Relaxed structures: Sr4RhAg2

The outermost plane of Sr on both faces of a (110) film of Sr4RhAg2 was replaced by Na, Ca or Ba. The film has 21 atoms in its cell. They relaxed, at the in-plane lattice that an earlier step gave it.

A (110) film of Sr4RhAg2, about 13 Å thick (on the ordered crystal's own axes), relaxed in PBEsol:
21
Lattice="6.4622 0.0127 0 -1.8485 7.96 0 0 0 25.5257" pbc="T T F"
Sr 3.451 7.73 6.762
Ag 1.328 4.263 7.582
Sr 4.605 3.514 7.707
Rh 0.276 1.681 8.218
Sr -0.004 7.149 9.002
Ag 3.047 5.845 9.291
Sr 1.55 3.181 10.434
Sr 5.159 0.859 10.809
Ag 1.525 6.147 11.731
Sr 4.743 4.963 12.046
Rh 0.005 2.712 12.763
Sr 1.73 0.474 13.479
Ag 3.099 7.25 13.795
Sr 1.314 4.578 14.717
Sr 4.923 2.256 15.092
Ag 1.578 7.553 16.235
Sr 4.628 6.249 16.524
Rh -0.266 3.743 17.308
Sr 1.868 1.924 17.818
Ag 5.145 1.174 17.944
Sr 1.173 5.667 18.764

A (110) film of Sr4RhAg2, about 13 Å thick (on the ordered crystal's own axes), with Na for the outermost Sr, relaxed in PBEsol:
21
Lattice="6.4622 0.0127 0 -1.8485 7.96 0 0 0 25.0018" pbc="T T F"
Na 3.377 7.633 6.68
Ag 1.381 4.252 7.381
Sr 4.643 3.399 7.486
Rh 0.368 1.761 8.071
Sr -0.005 7.181 8.63
Ag 3.081 5.827 9.037
Sr 1.593 3.168 10.223
Sr 5.199 0.846 10.548
Ag 1.53 6.179 11.435
Sr 4.769 4.985 11.749
Rh 0.005 2.712 12.501
Sr 1.704 0.452 13.253
Ag 3.095 7.219 13.567
Sr 1.274 4.591 14.454
Sr 4.879 2.269 14.779
Ag 1.543 7.57 15.965
Sr 4.629 6.216 16.372
Rh -0.358 3.664 16.931
Sr 1.83 2.039 17.516
Ag 5.092 1.186 17.621
Na 1.247 5.765 18.322

A (110) film of Sr4RhAg2, about 13 Å thick (on the ordered crystal's own axes), with Ca for the outermost Sr, relaxed in PBEsol:
21
Lattice="6.4622 0.0127 0 -1.8485 7.96 0 0 0 25.0018" pbc="T T F"
Ca 3.474 7.793 6.727
Ag 1.304 4.229 7.339
Sr 4.58 3.497 7.41
Rh 0.256 1.659 7.968
Sr 0.009 7.131 8.711
Ag 3.041 5.83 9.01
Sr 1.559 3.169 10.186
Sr 5.159 0.851 10.555
Ag 1.532 6.146 11.462
Sr 4.749 4.968 11.774
Rh 0.005 2.712 12.501
Sr 1.724 0.469 13.228
Ag 3.092 7.251 13.54
Sr 1.314 4.587 14.447
Sr 4.913 2.268 14.816
Ag 1.583 7.567 15.992
Sr 4.616 6.266 16.291
Rh -0.245 3.766 17.034
Sr 1.893 1.94 17.592
Ag 5.169 1.209 17.663
Ca 1.15 5.604 18.274

A (110) film of Sr4RhAg2, about 13 Å thick (on the ordered crystal's own axes), with Ba for the outermost Sr, relaxed in PBEsol (doubtful: the pseudopotential, basis or grid may have caused an error):
21
Lattice="6.4622 0.0127 0 -1.8485 7.96 0 0 0 25.0018" pbc="T T F"
Ba 3.602 7.881 6.347
Ag 1.279 4.217 7.292
Sr 4.549 3.567 7.478
Rh 0.226 1.615 7.861
Sr 0.022 7.124 8.761
Ag 3.03 5.861 9.024
Sr 1.541 3.195 10.159
Sr 5.144 0.857 10.578
Ag 1.52 6.146 11.473
Sr 4.739 4.962 11.781
Rh 0.005 2.712 12.501
Sr 1.734 0.475 13.221
Ag 3.104 7.251 13.529
Sr 1.329 4.58 14.424
Sr 4.932 2.243 14.843
Ag 1.595 7.536 15.978
Sr 4.602 6.273 16.241
Rh -0.216 3.81 17.141
Sr 1.924 1.871 17.524
Ag 5.194 1.221 17.709
Ba 1.022 5.516 18.654
